Orthorhombic Y2Zr3Al3 from first principles

Y2Zr3Al3 was built from Lu2Zr3Al3 (Amm2; itself made from LuZr3 by substitution) by replacing Lu by Y.

How was it computed?
PBE: plane-wave DFT (VASP), gave the structure
SevenNet-0: machine-learned potential, relaxed for itself
LAK: meta-GGA DFT (VASP), at the PBE geometry

Computing times, on virtual CPUs of a shared server
Method | k-points | One run
PBE (VASP) | 7×7×7 | 5.3 min on 1 CPU
LAK (VASP) | 7×7×7 | 6.2 min on 4 CPUs
SevenNet-0 | n/a | under 1 s on 1 CPU
One run is the wall time to compute the 8-atom cell from scratch, at fixed geometry with those k-points, plus any analysis of its bands, orbitals and charges, which differs between methods.

The density of states is a broadened average over interpolated bands, and can be 20% or more from the value at the Fermi level itself.

What does the calculation predict?
Property | Method and value
Formation energy (eV/atom) | PBE gives −0.121, SevenNet-0 gives −0.193
Volume per atom (Å³) | PBE gives 22.54, SevenNet-0 gives 22.56
Bulk modulus (GPa) | SevenNet-0 gives 67
Density of states at E_F (states/eV per atom) | PBE gives 0.84, LAK gives 0.72

It has no band gap in PBE, and the states at the Fermi level are mainly Zr d and Y d.

What is known of its stability?
At 0 K, SevenNet-0 finds no imaginary vibration in a supercell of 64 atoms.

Where are the atoms?
The crystal is orthorhombic (Amm2). Its primitive cell in JSON:
{"lattice_angstrom": [[5.0032, 0.0, 0.0], [0.0, 3.2612, 5.5263], [0.0, -3.2612, 5.5263]], "species": ["Al", "Al", "Al", "Zr", "Zr", "Zr", "Y", "Y"], "fractional": [[0.0, 0.8331, 0.8331], [0.5, 0.1356, 0.7018], [0.5, 0.7018, 0.1356], [0.0, 0.8647, 0.2936], [0.0, 0.2936, 0.8647], [0.5, 0.1692, 0.1692], [0.5, 0.6528, 0.6528], [0.0, 0.3493, 0.3493]]}